Relaxed structures: Ti5Nb

Films of Ti5Nb were cut with (010) or (110) faces. Each has the bulk's composition, and bare surfaces. Indices refer to the conventional cell of the ordered crystal (Amm2). The in-plane lattice was held at the bulk's, and all atoms relaxed.

The (010) surface of Ti5Nb (Amm2), 9.8 Å film, relaxed in r2SCAN:
36
Lattice="4.4398 0 0 0 14.484 0 0 0 21.1452" pbc="T T F"
Ti 0 2.118 6.533
Ti 2.22 4.531 6.564
Ti 2.22 9.38 6.589
Ti 0 11.932 6.58
Ti 0 6.969 6.692
Nb 2.22 14.268 6.778
Nb 2.22 6.92 7.956
Ti 2.22 2.234 8.143
Ti 0 4.4 8.129
Ti 2.22 11.647 8.135
Ti 0 9.683 8.154
Ti 0 14.349 8.196
Ti 2.22 9.14 9.64
Ti 0 7.12 9.677
Ti 2.22 4.428 9.777
Ti 0 12.118 9.781
Nb 2.22 14.103 9.765
Ti 0 2.393 9.943
Ti 0 9.635 11.203
Ti 0 4.876 11.364
Nb 2.22 6.861 11.381
Ti 2.22 11.67 11.368
Ti 2.22 1.898 11.505
Ti 0 14.362 11.469
Ti 0 7.107 12.949
Ti 0 2.441 12.991
Ti 2.22 4.405 13.01
Ti 2.22 9.476 13.002
Ti 0 11.642 13.017
Nb 2.22 14.162 13.189
Nb 2.22 7.026 14.367
Ti 0 14.211 14.453
Ti 2.22 2.138 14.557
Ti 0 4.69 14.565
Ti 0 9.36 14.612
Ti 2.22 11.773 14.582

The (010) surface of Ti5Nb (Amm2), 9.8 Å film, relaxed in PBEsol:
36
Lattice="4.3645 0 0 0 14.1229 0 0 0 21.1452" pbc="T T F"
Ti 0 11.635 6.547
Ti 0 2.023 6.564
Ti 2.182 4.416 6.57
Ti 2.182 9.199 6.598
Ti 0 6.818 6.656
Nb 2.182 13.885 6.726
Nb 2.182 6.786 7.957
Ti 2.182 2.12 8.13
Ti 0 4.323 8.116
Ti 2.182 11.46 8.13
Ti 0 9.444 8.167
Ti 0 13.915 8.223
Ti 2.182 4.342 9.712
Ti 0 6.946 9.656
Ti 2.182 8.971 9.675
Nb 2.182 13.75 9.789
Ti 0 2.269 9.888
Ti 0 11.748 9.885
Ti 0 4.686 11.261
Ti 0 9.331 11.257
Nb 2.182 6.689 11.356
Ti 2.182 11.404 11.433
Ti 2.182 1.909 11.47
Ti 0 14.007 11.49
Ti 0 6.853 12.922
Ti 0 2.382 12.978
Ti 2.182 4.399 13.016
Ti 2.182 9.182 13.016
Ti 0 11.384 13.029
Nb 2.182 13.848 13.188
Nb 2.182 6.823 14.419
Ti 2.182 2.137 14.548
Ti 0 13.879 14.489
Ti 0 4.574 14.598
Ti 0 9.084 14.581
Ti 2.182 11.478 14.576

The (110) surface of Ti5Nb (Amm2), 7.8 Å film, relaxed in r2SCAN:
36
Lattice="5.5018 0 0 0 14.484 0 0 0 19.5335" pbc="T T F"
Ti 3.461 7.525 6.522
Nb 1.173 6.162 6.601
Ti 0.776 11.425 6.634
Ti 3.875 12.65 6.708
Ti 4.796 1.929 6.921
Ti 2.015 2.222 6.889
Ti 3.522 4.809 7.49
Nb 0.754 13.993 7.631
Ti 1.157 8.949 7.679
Ti 3.895 9.946 7.702
Ti 0.752 4.213 8.218
Ti 3.443 0.089 8.418
Nb 5.083 6.984 8.624
Ti 2.314 11.912 8.789
Ti 2.393 6.807 8.975
Ti 5.079 12.03 9.081
Ti 3.262 2.613 9.211
Ti 0.523 1.745 9.253
Ti 3.614 8.987 10.28
Ti 0.874 9.855 10.323
Ti 4.56 4.788 10.452
Ti 1.744 14.049 10.558
Ti 1.823 4.67 10.745
Nb 4.555 14.226 10.909
Ti 0.694 7.331 11.115
Ti 3.385 11.455 11.316
Ti 0.242 2.704 11.832
Ti 2.98 1.707 11.855
Nb 3.382 6.751 11.903
Ti 0.615 12.051 12.043
Ti 4.843 9.171 12.613
Ti 2.122 9.464 12.645
Ti 0.262 5.408 12.826
Ti 3.36 4.183 12.9
Nb 2.964 13.405 12.933
Ti 0.676 0.283 13.012

The (110) surface of Ti5Nb (Amm2), 7.8 Å film, relaxed in PBEsol:
36
Lattice="5.4538 0 0 0 14.1229 0 0 0 19.5335" pbc="T T F"
Ti 3.466 7.287 6.46
Nb 1.105 6.044 6.599
Ti 0.738 11.164 6.562
Ti 3.757 12.374 6.735
Ti 4.801 1.894 6.928
Ti 2.094 2.093 6.91
Ti 3.511 4.66 7.303
Nb 0.747 13.617 7.59
Ti 4.102 9.717 7.732
Ti 1.411 8.712 7.766
Ti 0.748 4.11 8.239
Ti 3.406 0.14 8.499
Nb 4.978 6.97 8.588
Ti 2.241 11.462 8.747
Ti 2.362 6.395 8.965
Ti 4.971 11.896 9.11
Ti 0.674 1.67 9.245
Ti 3.395 2.661 9.17
Ti 3.426 8.732 10.289
Ti 4.583 4.835 10.423
Ti 0.706 9.722 10.364
Ti 1.738 13.457 10.569
Ti 1.86 4.401 10.786
Nb 4.577 14.031 10.946
Ti 0.694 7.201 11.034
Ti 3.352 11.171 11.294
Ti 2.689 1.651 11.767
Ti 5.452 2.655 11.801
Nb 3.354 6.556 11.943
Ti 0.59 11.722 12.231
Ti 4.753 8.955 12.605
Ti 2.007 9.154 12.624
Ti 0.343 5.313 12.798
Nb 2.996 13.105 12.935
Ti 3.363 4.103 12.971
Ti 0.635 0.225 13.073
